Relaxed structures: Pb3ZrTi2O9

One point defect at a time was put into Pb3ZrTi2O9: Ti vacancy (6-fold site); Pb-on-Ti antisite (5-fold site); Zr-on-Pb antisite (5-fold site). The perfect cell has 30 atoms. Its lattice was held, and the atoms relaxed.

Pb3ZrTi2O9 (Cm), relaxed in PBEsol:
{"group": "Cm", "cell": {"a": 10.107, "b": 5.6, "c": 6.974, "beta": 92.77}, "sites": [["O", "2a", 0.1723, 0, 0.3343], ["O", "2a", 0.3291, 0.5, 0.6693], ["O", "2a", 0.4957, 0, 0.026], ["O", "4b", 0.0826, 0.2379, 0.6606], ["O", "4b", 0.258, 0.2456, 0.0064], ["O", "4b", 0.4195, 0.2515, 0.3389], ["Pb", "2a", 0.1202, 0.5, 0.3578], ["Pb", "2a", 0.2859, 0, 0.6789], ["Pb", "2a", 0.4617, 0.5, 0.0498], ["Ti", "2a", 0.3121, 0, 0.1841], ["Ti", "2a", 0.4691, 0.5, 0.5237], ["Zr", "2a", 0.1434, 0.5, 0.8547]]}

A neutral Ti vacancy (6-fold site) in Pb3ZrTi2O9 (Cm), 30-atom cell, relaxed in PBEsol:
29
Lattice="0 -5.5995 0 -5.0521 2.7998 -0.1137 0.9875 0 -13.9137" pbc="T T T"
O -3.797 0.076 -13.986
Zr -0.469 -2.967 -12.904
O -2.464 -3.178 -11.962
Pb -2.047 -0.133 -11.872
O 0.097 -4.648 -11.818
O -0.012 -1.805 -11.179
Ti -3.789 -2.852 -10.759
O -2.968 -1.367 -10.036
Pb 0.369 -2.983 -9.346
O -3.406 1.541 -9.329
O -0.263 -4.97 -9.023
O -0.354 -2.162 -7.515
Pb -4.262 2.463 -7.434
O -3.134 -1.508 -6.768
O -2.477 1.404 -6.664
Zr -1.497 -2.698 -5.843
O -0.257 -0.959 -5.138
Pb -3.184 -0.011 -4.894
O -0.396 -3.874 -4.553
O -2.934 -2.576 -4.32
Ti -4.664 -2.785 -3.715
O -1.601 -0.04 -2.562
O -4.244 1.376 -2.559
Pb -1.207 -2.951 -2.406
O -4.15 -1.418 -2.272
Ti -3.012 -0.134 -1.4
O -2.427 -4.159 -0.393
Pb -4.642 2.566 -0.404
O -2.294 -1.319 -0.084

A neutral Pb-on-Ti antisite (5-fold site) in Pb3ZrTi2O9 (Cm), 30-atom cell, relaxed in PBEsol:
30
Lattice="0 -5.5995 0 -5.0521 2.7998 -0.1137 0.9875 0 -13.9137" pbc="T T T"
Zr -0.573 -2.8 -13.008
O -2.57 -2.8 -12.08
Pb -2.191 0 -12.053
O -0.223 -4.186 -11.552
O -0.223 -1.414 -11.552
Pb -4.076 -2.8 -10.673
Pb -0.554 -2.8 -9.393
O -3.559 -1.33 -9.256
O -3.559 1.33 -9.256
O -0.974 0 -9.178
Ti -2.505 0 -8.249
Pb -4.127 -2.8 -7.274
O -4.446 0 -7.15
O -2.077 -1.373 -6.983
O -2.077 1.373 -6.983
Zr -0.994 -2.8 -5.936
Pb -2.567 0 -4.836
O -2.976 -2.8 -4.695
O -0.485 -4.267 -4.589
O -0.485 -1.332 -4.589
Ti -4.484 -2.8 -3.734
Pb -1.038 -2.8 -2.541
O -4.058 -1.396 -2.465
O -4.058 1.396 -2.465
O -1.529 0 -2.443
Ti -3.033 0 -1.473
Pb -4.646 -2.8 -0.44
O -2.53 -1.344 -0.203
O -4.92 0 -0.235
O -2.53 1.344 -0.203

A neutral Zr-on-Pb antisite (5-fold site) in Pb3ZrTi2O9 (Cm), 30-atom cell, relaxed in PBEsol:
30
Lattice="0 -5.5995 0 -5.0521 2.7998 -0.1137 0.9875 0 -13.9137" pbc="T T T"
Zr -0.559 -2.784 -12.909
Pb -2.164 -0.019 -12.029
O -2.563 -2.588 -11.74
O 0.005 -1.286 -11.529
O -0.156 -4.017 -11.221
Ti -3.988 -2.71 -10.667
Zr 0.028 -2.499 -9.662
O -3.299 1.394 -9.513
O -3.714 -1.401 -9.27
O -0.984 -0.606 -9.17
Ti -2.547 -0.115 -8.342
O 0.132 -2.627 -7.538
Pb -4.273 -2.866 -7.242
O -2.267 1.294 -7
O -2.396 -1.36 -6.869
Zr -1.172 -2.825 -6.029
Pb -2.599 -0.012 -4.798
O -0.436 -4.258 -4.711
O -2.972 -2.872 -4.671
O -0.484 -1.379 -4.674
Ti -4.516 -2.816 -3.74
Pb -1.022 -2.814 -2.599
O -4.046 -1.402 -2.444
O -1.5 0.029 -2.401
O -4.072 1.395 -2.407
Ti -3.038 0.003 -1.425
Pb -4.644 -2.77 -0.489
O -2.517 -1.365 -0.118
O -4.914 -0.068 -0.124
O -2.531 1.346 -0.057
